Computed properties of KNaSn2O3 (R-3m)

The starting structure is that of K2Sn2O3 (R-3m), with half of the K replaced by Na in one ordered arrangement.

LDA: plane-wave DFT (VASP), gave the structure
G0W0@PBEsol: many-body GW (VASP), at the LDA geometry
MACE-MPA-0: machine-learned potential, relaxed for itself
LAK: meta-GGA DFT (VASP), at the LDA geometry

Computing times, on virtual CPUs of a shared server
Method | k-points | One run
LDA (VASP) | 5×5×5 | 58 s on 1 CPU
LAK (VASP) | 5×5×5 | 8.1 min on 1 CPU
HSE06 (VASP) | 3×3×3 | 3.6 min on 2 CPUs
G0W0@PBEsol (VASP) | 2×2×2 | 5.7 min on 8 CPUs
MACE-MPA-0 | n/a | under 1 s on 1 CPU
One run is the wall time to compute the 7-atom cell from scratch, at fixed geometry with those k-points, plus any analysis of its bands, orbitals and charges, which differs between methods.

A machine-learned potential finds that this structure, once disturbed, distorts and gains at least 47 meV per atom. The G0W0@PBEsol gap is rough, as its k-mesh is coarse.

data_KNaSn2O3
_symmetry_space_group_name_H-M 'R-3m'
_symmetry_Int_Tables_number 166
_cell_length_a 5.887
_cell_length_b 5.887
_cell_length_c 13.169
_cell_angle_alpha 90
_cell_angle_beta 90
_cell_angle_gamma 120
loop_
_atom_site_label
_atom_site_fract_x
_atom_site_fract_y
_atom_site_fract_z
O1 0 0.5 0.5
Na1 0 0 0
K1 0 0 0.5
Sn1 0 0 0.2497

Na has 6 O at 2.78 Å.

At 0 K, LDA finds it unstable, with imaginary vibration at the zone centre (down to 158i cm⁻¹).

Property | Method and value
Band gap (eV) | LDA gives 0.81, G0W0@PBEsol gives 1.42, LAK gives 1.23
Formation energy (eV/atom) | LDA gives −1.621, MACE-MPA-0 gives −1.506
Volume per atom (Å³) | LDA gives 18.82, MACE-MPA-0 gives 21.51
Bulk modulus (GPa) | LDA gives 41, MACE-MPA-0 gives 30
Harmonic-mean electron mass (m_e) | LDA gives 0.229, LAK gives 0.273
Harmonic-mean hole mass (m_e) | LDA gives 0.14, LAK gives 0.19

In LDA the gap is direct; the valence edge is mainly Sn p, O p and Sn s; the conduction edge is mainly Sn p.